Relaxed structures: InAl3PAs3

In InAl3PAs3, every P atom was replaced by N or Sb. Each began in the structure of InAl3PAs3, and the atoms and the lattice relaxed within its symmetry.

InAl3PAs3 (P3m1), relaxed in r2SCAN (VASP):
{"group": "P3m1", "cell": {"a": 4.037, "c": 13.338}, "sites": [["Al", "1b", "1/3", "2/3", 0.4989], ["Al", "1c", "2/3", "1/3", 0.2525], ["Al", "1c", "2/3", "1/3", 0.7444], ["As", "1b", "1/3", "2/3", 0.6838], ["As", "1c", "2/3", "1/3", 0.4377], ["As", "1c", "2/3", "1/3", 0.9278], ["In", "1b", "1/3", "2/3", 0.0074], ["P", "1b", "1/3", "2/3", 0.1994]]}

InAl3PAs3 (P3m1), relaxed in PBEsol (VASP):
{"group": "P3m1", "cell": {"a": 4.036, "c": 13.316}, "sites": [["Al", "1b", "1/3", "2/3", 0.4986], ["Al", "1c", "2/3", "1/3", 0.2518], ["Al", "1c", "2/3", "1/3", 0.7446], ["As", "1b", "1/3", "2/3", 0.6839], ["As", "1c", "2/3", "1/3", 0.4373], ["As", "1c", "2/3", "1/3", 0.9286], ["In", "1b", "1/3", "2/3", 0.0079], ["P", "1b", "1/3", "2/3", 0.1993]]}

InAl3PAs3 (P3m1), relaxed in MS-B86bl (VASP):
{"group": "P3m1", "cell": {"a": 4.065, "c": 13.42}, "sites": [["Al", "1b", "1/3", "2/3", 0.4987], ["Al", "1c", "2/3", "1/3", 0.2521], ["Al", "1c", "2/3", "1/3", 0.7446], ["As", "1b", "1/3", "2/3", 0.684], ["As", "1c", "2/3", "1/3", 0.4375], ["As", "1c", "2/3", "1/3", 0.9285], ["In", "1b", "1/3", "2/3", 0.0074], ["P", "1b", "1/3", "2/3", 0.1993]]}

InAl3PAs3 (P3m1), relaxed in AM05 (SIESTA):
{"group": "P3m1", "cell": {"a": 4.056, "c": 13.369}, "sites": [["Al", "1b", "1/3", "2/3", 0.4987], ["Al", "1c", "2/3", "1/3", 0.252], ["Al", "1c", "2/3", "1/3", 0.7444], ["As", "1b", "1/3", "2/3", 0.684], ["As", "1c", "2/3", "1/3", 0.4375], ["As", "1c", "2/3", "1/3", 0.9284], ["In", "1b", "1/3", "2/3", 0.0076], ["P", "1b", "1/3", "2/3", 0.1994]]}

InAl3NAs3 (P3m1), unstable to distortion according to a learned potential, relaxed in r2SCAN (VASP):
{"group": "P3m1", "cell": {"a": 3.863, "c": 12.918}, "sites": [["Al", "1b", "1/3", "2/3", 0.4913], ["Al", "1c", "2/3", "1/3", 0.2336], ["Al", "1c", "2/3", "1/3", 0.7504], ["As", "1b", "1/3", "2/3", 0.6817], ["As", "1c", "2/3", "1/3", 0.423], ["As", "1c", "2/3", "1/3", 0.939], ["In", "1b", "1/3", "2/3", 0.0323], ["N", "1b", "1/3", "2/3", 0.2007]]}

InAl3NAs3 (P3m1), unstable to distortion according to a learned potential, relaxed in PBEsol (VASP):
{"group": "P3m1", "cell": {"a": 3.852, "c": 12.959}, "sites": [["Al", "1b", "1/3", "2/3", 0.4909], ["Al", "1c", "2/3", "1/3", 0.232], ["Al", "1c", "2/3", "1/3", 0.7508], ["As", "1b", "1/3", "2/3", 0.6813], ["As", "1c", "2/3", "1/3", 0.4219], ["As", "1c", "2/3", "1/3", 0.9396], ["In", "1b", "1/3", "2/3", 0.0344], ["N", "1b", "1/3", "2/3", 0.2011]]}

InAl3NAs3 (P3m1), unstable to distortion according to a learned potential, relaxed in MS-B86bl (VASP):
{"group": "P3m1", "cell": {"a": 3.891, "c": 12.987}, "sites": [["Al", "1b", "1/3", "2/3", 0.4909], ["Al", "1c", "2/3", "1/3", 0.2322], ["Al", "1c", "2/3", "1/3", 0.7506], ["As", "1b", "1/3", "2/3", 0.6819], ["As", "1c", "2/3", "1/3", 0.4225], ["As", "1c", "2/3", "1/3", 0.94], ["In", "1b", "1/3", "2/3", 0.0327], ["N", "1b", "1/3", "2/3", 0.2012]]}

InAl3SbAs3 (P3m1), relaxed in PBEsol (VASP):
{"group": "P3m1", "cell": {"a": 4.163, "c": 13.7}, "sites": [["Al", "1b", "1/3", "2/3", 0.5043], ["Al", "1c", "2/3", "1/3", 0.2685], ["Al", "1c", "2/3", "1/3", 0.74], ["As", "1b", "1/3", "2/3", 0.6849], ["As", "1c", "2/3", "1/3", 0.4489], ["As", "1c", "2/3", "1/3", 0.9195], ["In", "1b", "1/3", "2/3", 0.9907], ["Sb", "1b", "1/3", "2/3", 0.1952]]}

InAl3SbAs3 (P3m1), relaxed in MS-B86bl (VASP):
{"group": "P3m1", "cell": {"a": 4.195, "c": 13.804}, "sites": [["Al", "1b", "1/3", "2/3", 0.5043], ["Al", "1c", "2/3", "1/3", 0.2682], ["Al", "1c", "2/3", "1/3", 0.7403], ["As", "1b", "1/3", "2/3", 0.6847], ["As", "1c", "2/3", "1/3", 0.4485], ["As", "1c", "2/3", "1/3", 0.9197], ["In", "1b", "1/3", "2/3", 0.991], ["Sb", "1b", "1/3", "2/3", 0.1953]]}

InAl3SbAs3 (P3m1), relaxed in AM05 (SIESTA):
{"group": "P3m1", "cell": {"a": 4.181, "c": 13.747}, "sites": [["Al", "1b", "1/3", "2/3", 0.5041], ["Al", "1c", "2/3", "1/3", 0.2681], ["Al", "1c", "2/3", "1/3", 0.7399], ["As", "1b", "1/3", "2/3", 0.6849], ["As", "1c", "2/3", "1/3", 0.4486], ["As", "1c", "2/3", "1/3", 0.9195], ["In", "1b", "1/3", "2/3", 0.991], ["Sb", "1b", "1/3", "2/3", 0.1959]]}
